Relaxed structures: KSb2Se4

In KSb2Se4, one Se atom in 16 (site 1 of 4) was replaced by S or Br. All runs used one cell of 28 atoms, in which the atoms and the lattice relaxed.

KSb2Se4 (P-1), relaxed in PBEsol (our DFT code):
{"group": "P-1", "cell": {"a": 6.276, "b": 7.057, "c": 9.399, "alpha": 80.99, "beta": 83.64, "gamma": 72.83}, "sites": [["K", "2i", 0.1779, 0.192, 0.0593], ["Sb", "2i", 0.1591, 0.1853, 0.5438], ["Sb", "2i", 0.4562, 0.5955, 0.6638], ["Se", "2i", 0.0821, 0.4958, 0.7104], ["Se", "2i", 0.2352, 0.8548, 0.3728], ["Se", "2i", 0.3186, 0.9299, 0.7792], ["Se", "2i", 0.392, 0.6098, 0.0849]]}

KSb2Se4 (P-1), relaxed in r2SCAN (VASP) (doubtful: it relaxed to a cell whose proportions differ from the given one's by over 8%):
{"group": "P-1", "cell": {"a": 6.87, "b": 6.932, "c": 9.472, "alpha": 80.03, "beta": 83.92, "gamma": 76.53}, "sites": [["K", "2i", 0.2031, 0.182, 0.071], ["Sb", "2i", 0.1506, 0.1886, 0.5494], ["Sb", "2i", 0.4142, 0.6041, 0.6687], ["Se", "2i", 0.0842, 0.4802, 0.7334], ["Se", "2i", 0.2094, 0.8546, 0.3827], ["Se", "2i", 0.3054, 0.9372, 0.7759], ["Se", "2i", 0.404, 0.5875, 0.0921]]}

S substituting for Se (site 1 of 4) in KSb2Se4 (P-1), 1 in 16, relaxed in PBEsol (our DFT code):
28
Lattice="-4.47 6.5438 -0.0922 -5.3396 1.0816 9.2273 8.0227 7.0555 -0.0447" pbc="T T T"
K -2.967 7.963 0.447
K 3.273 8.241 0.459
Se -2.644 4.101 0.723
Se 3.614 4.354 0.75
Se 0.106 7.478 1.975
Se 6.357 7.733 1.974
Se 0.649 3.787 2.641
Se 2.429 10.6 2.591
Sb -0.056 9.887 3
Sb -1.834 3.075 3.065
Se -2.918 6.137 3.402
Se 3.33 6.38 3.391
Sb -5.385 5.867 4.145
Sb 0.873 6.099 4.163
Sb -2.633 8.626 4.975
Sb 3.593 8.836 4.969
Se -5.105 8.345 5.714
Se 1.128 8.562 5.732
Sb -0.018 11.575 6.009
Sb -1.739 4.818 6.089
S -2.381 10.892 6.362
Se -4.212 4.095 6.536
Se -8.158 6.918 7.11
Se -1.893 7.212 7.162
Se -5.376 10.317 8.331
Se 0.818 10.56 8.348
K -5.074 6.46 8.619
K 1.205 6.618 8.585

Br substituting for Se (site 1 of 4) in KSb2Se4 (P-1), 1 in 16, relaxed in PBEsol (our DFT code):
28
Lattice="-4.455 6.5162 -0.0487 -5.4506 1.0321 9.3524 8.1175 7.1245 -0.1325" pbc="T T T"
K 3.37 8.285 0.407
K -2.968 7.906 0.547
Se -2.63 4.091 0.722
Se 3.618 4.39 0.722
Se 0.211 7.516 1.912
Se 6.397 7.78 1.962
Se 2.511 10.622 2.55
Se 0.663 3.769 2.673
Sb 0.017 9.914 3.014
Sb -1.83 3.044 3.073
Se -2.854 6.122 3.506
Se 3.345 6.34 3.481
Sb 0.791 6.157 4.111
Sb -5.464 5.736 4.339
Sb -2.704 8.378 4.945
Sb 3.645 8.881 4.912
Se 1.181 8.634 5.685
Se -5.161 8.206 5.786
Sb 0.219 11.751 5.988
Sb -1.724 4.743 6.156
Se -4.298 4.119 6.498
Br -2.63 10.945 6.63
Se -8.164 6.956 7.248
Se -1.909 7.132 7.208
Se 0.862 10.629 8.379
Se -5.561 10.223 8.499
K 1.148 6.793 8.685
K -5.112 6.358 8.757
